Relaxed structures: HfTaSe3Te

In HfTaSe3Te, every Ta atom was replaced by V, Nb, Mo or Re. Each began in the structure of HfTaSe3Te, and the atoms and the lattice relaxed within its symmetry.

HfTaSe3Te (P3m1), relaxed in vdW-DF2 (VASP):
{"group": "P3m1", "cell": {"a": 3.834, "c": 13.327}, "sites": [["Hf", "1b", "1/3", "2/3", 0.9934], ["Se", "1a", 0, 0, 0.8734], ["Se", "1c", "2/3", "1/3", 0.1139], ["Se", "1c", "2/3", "1/3", 0.6298], ["Ta", "1b", "1/3", "2/3", 0.5146], ["Te", "1a", 0, 0, 0.3749]]}

HfTaSe3Te (P3m1), relaxed in LDA (GPAW):
{"group": "P3m1", "cell": {"a": 3.581, "c": 12.302}, "sites": [["Hf", "1b", "1/3", "2/3", 0.9946], ["Se", "1a", 0, 0, 0.8636], ["Se", "1c", "2/3", "1/3", 0.1259], ["Se", "1c", "2/3", "1/3", 0.6388], ["Ta", "1b", "1/3", "2/3", 0.5135], ["Te", "1a", 0, 0, 0.3636]]}

HfTaSe3Te (P3m1), relaxed in r2SCAN+rVV10 (our DFT code):
{"group": "P3m1", "cell": {"a": 3.673, "c": 12.788}, "sites": [["Hf", "1b", "1/3", "2/3", 0.9939], ["Se", "1a", 0, 0, 0.8694], ["Se", "1c", "2/3", "1/3", 0.1189], ["Se", "1c", "2/3", "1/3", 0.633], ["Ta", "1b", "1/3", "2/3", 0.514], ["Te", "1a", 0, 0, 0.3707]]}

HfTaSe3Te (P3m1), relaxed in vdW-DF (SIESTA):
{"group": "P3m1", "cell": {"a": 3.762, "c": 13.425}, "sites": [["Hf", "1b", "1/3", "2/3", 0.9937], ["Se", "1a", 0, 0, 0.8742], ["Se", "1c", "2/3", "1/3", 0.1136], ["Se", "1c", "2/3", "1/3", 0.6295], ["Ta", "1b", "1/3", "2/3", 0.5141], ["Te", "1a", 0, 0, 0.375]]}

HfVSe3Te (P3m1), spin-polarized, relaxed in vdW-DF2 (VASP):
{"group": "P3m1", "cell": {"a": 3.818, "c": 13.141}, "sites": [["Hf", "1b", "1/3", "2/3", 0.9914], ["Se", "1a", 0, 0, 0.8692], ["Se", "1c", "2/3", "1/3", 0.1138], ["Se", "1c", "2/3", "1/3", 0.6218], ["Te", "1a", 0, 0, 0.3827], ["V", "1b", "1/3", "2/3", 0.5211]]}

HfVSe3Te (P3m1), spin-polarized, relaxed in r2SCAN+rVV10 (our DFT code):
{"group": "P3m1", "cell": {"a": 3.671, "c": 12.622}, "sites": [["Hf", "1b", "1/3", "2/3", 0.9918], ["Se", "1a", 0, 0, 0.8656], ["Se", "1c", "2/3", "1/3", 0.1182], ["Se", "1c", "2/3", "1/3", 0.6251], ["Te", "1a", 0, 0, 0.379], ["V", "1b", "1/3", "2/3", 0.5203]]}

HfNbSe3Te (P3m1), relaxed in vdW-DF2 (VASP):
{"group": "P3m1", "cell": {"a": 3.827, "c": 13.36}, "sites": [["Hf", "1b", "1/3", "2/3", 0.9929], ["Nb", "1b", "1/3", "2/3", 0.5155], ["Se", "1a", 0, 0, 0.873], ["Se", "1c", "2/3", "1/3", 0.1132], ["Se", "1c", "2/3", "1/3", 0.6313], ["Te", "1a", 0, 0, 0.3742]]}

HfNbSe3Te (P3m1), relaxed in r2SCAN+rVV10 (our DFT code):
{"group": "P3m1", "cell": {"a": 3.673, "c": 12.802}, "sites": [["Hf", "1b", "1/3", "2/3", 0.9934], ["Nb", "1b", "1/3", "2/3", 0.5148], ["Se", "1a", 0, 0, 0.8691], ["Se", "1c", "2/3", "1/3", 0.1182], ["Se", "1c", "2/3", "1/3", 0.6346], ["Te", "1a", 0, 0, 0.37]]}

HfMoSe3Te (P3m1), unstable to distortion according to a learned potential, relaxed in rVV10 (our DFT code):
{"group": "P3m1", "cell": {"a": 3.659, "c": 12.753}, "sites": [["Hf", "1b", "1/3", "2/3", 0.9929], ["Mo", "1b", "1/3", "2/3", 0.5156], ["Se", "1a", 0, 0, 0.8637], ["Se", "1c", "2/3", "1/3", 0.1224], ["Se", "1c", "2/3", "1/3", 0.635], ["Te", "1a", 0, 0, 0.3704]]}

HfMoSe3Te (P3m1), unstable to distortion according to a learned potential, relaxed in vdW-DF2 (VASP):
{"group": "P3m1", "cell": {"a": 3.78, "c": 13.303}, "sites": [["Hf", "1b", "1/3", "2/3", 0.9921], ["Mo", "1b", "1/3", "2/3", 0.5167], ["Se", "1a", 0, 0, 0.8702], ["Se", "1c", "2/3", "1/3", 0.1145], ["Se", "1c", "2/3", "1/3", 0.6294], ["Te", "1a", 0, 0, 0.3772]]}

HfMoSe3Te (P3m1), unstable to distortion according to a learned potential, relaxed in r2SCAN+rVV10 (our DFT code):
{"group": "P3m1", "cell": {"a": 3.609, "c": 12.753}, "sites": [["Hf", "1b", "1/3", "2/3", 0.9925], ["Mo", "1b", "1/3", "2/3", 0.5158], ["Se", "1a", 0, 0, 0.8656], ["Se", "1c", "2/3", "1/3", 0.12], ["Se", "1c", "2/3", "1/3", 0.6329], ["Te", "1a", 0, 0, 0.3732]]}

HfReSe3Te (P3m1), spin-polarized, unstable to distortion according to a learned potential, relaxed in vdW-DF2 (VASP):
{"group": "P3m1", "cell": {"a": 3.846, "c": 12.97}, "sites": [["Hf", "1b", "1/3", "2/3", 0.9915], ["Re", "1b", "1/3", "2/3", 0.5184], ["Se", "1a", 0, 0, 0.8684], ["Se", "1c", "2/3", "1/3", 0.1148], ["Se", "1c", "2/3", "1/3", 0.6233], ["Te", "1a", 0, 0, 0.3835]]}

HfReSe3Te (P3m1), spin-polarized, unstable to distortion according to a learned potential, relaxed in LDA (GPAW):
{"group": "P3m1", "cell": {"a": 3.596, "c": 11.819}, "sites": [["Hf", "1b", "1/3", "2/3", 0.9938], ["Re", "1b", "1/3", "2/3", 0.516], ["Se", "1a", 0, 0, 0.8576], ["Se", "1c", "2/3", "1/3", 0.1302], ["Se", "1c", "2/3", "1/3", 0.6309], ["Te", "1a", 0, 0, 0.3716]]}

HfReSe3Te (P3m1), spin-polarized, unstable to distortion according to a learned potential, relaxed in r2SCAN+rVV10 (our DFT code) (doubtful):
{"group": "P3m1", "cell": {"a": 3.693, "c": 12.481}, "sites": [["Hf", "1b", "1/3", "2/3", 0.991], ["Re", "1b", "1/3", "2/3", 0.5185], ["Se", "1a", 0, 0, 0.864], ["Se", "1c", "2/3", "1/3", 0.1181], ["Se", "1c", "2/3", "1/3", 0.6278], ["Te", "1a", 0, 0, 0.3805]]}

HfReSe3Te (P3m1), spin-polarized, unstable to distortion according to a learned potential, relaxed in vdW-DF (SIESTA):
{"group": "P3m1", "cell": {"a": 3.767, "c": 13.044}, "sites": [["Hf", "1b", "1/3", "2/3", 0.9928], ["Re", "1b", "1/3", "2/3", 0.5165], ["Se", "1a", 0, 0, 0.8699], ["Se", "1c", "2/3", "1/3", 0.1161], ["Se", "1c", "2/3", "1/3", 0.6234], ["Te", "1a", 0, 0, 0.3814]]}

HfVSe3Te (P3m1), held on the lattice of HfTaSe3Te, spin-polarized, relaxed in rVV10 (our DFT code):
{"group": "P3m1", "cell": {"a": 3.718, "c": 12.793}, "sites": [["Hf", "1b", "1/3", "2/3", 0.9919], ["Se", "1a", 0, 0, 0.8649], ["Se", "1c", "2/3", "1/3", 0.119], ["Se", "1c", "2/3", "1/3", 0.625], ["Te", "1a", 0, 0, 0.3795], ["V", "1b", "1/3", "2/3", 0.5197]]}

HfVSe3Te (P3m1), held on the lattice of HfTaSe3Te, spin-polarized, relaxed in vdW-DF2 (VASP):
{"group": "P3m1", "cell": {"a": 3.834, "c": 13.329}, "sites": [["Hf", "1b", "1/3", "2/3", 0.991], ["Se", "1a", 0, 0, 0.8708], ["Se", "1c", "2/3", "1/3", 0.1113], ["Se", "1c", "2/3", "1/3", 0.6203], ["Te", "1a", 0, 0, 0.385], ["V", "1b", "1/3", "2/3", 0.5216]]}

HfVSe3Te (P3m1), held on the lattice of HfTaSe3Te, spin-polarized, relaxed in r2SCAN+rVV10 (our DFT code):
{"group": "P3m1", "cell": {"a": 3.673, "c": 12.787}, "sites": [["Hf", "1b", "1/3", "2/3", 0.9915], ["Se", "1a", 0, 0, 0.8669], ["Se", "1c", "2/3", "1/3", 0.1164], ["Se", "1c", "2/3", "1/3", 0.6241], ["Te", "1a", 0, 0, 0.3806], ["V", "1b", "1/3", "2/3", 0.5206]]}
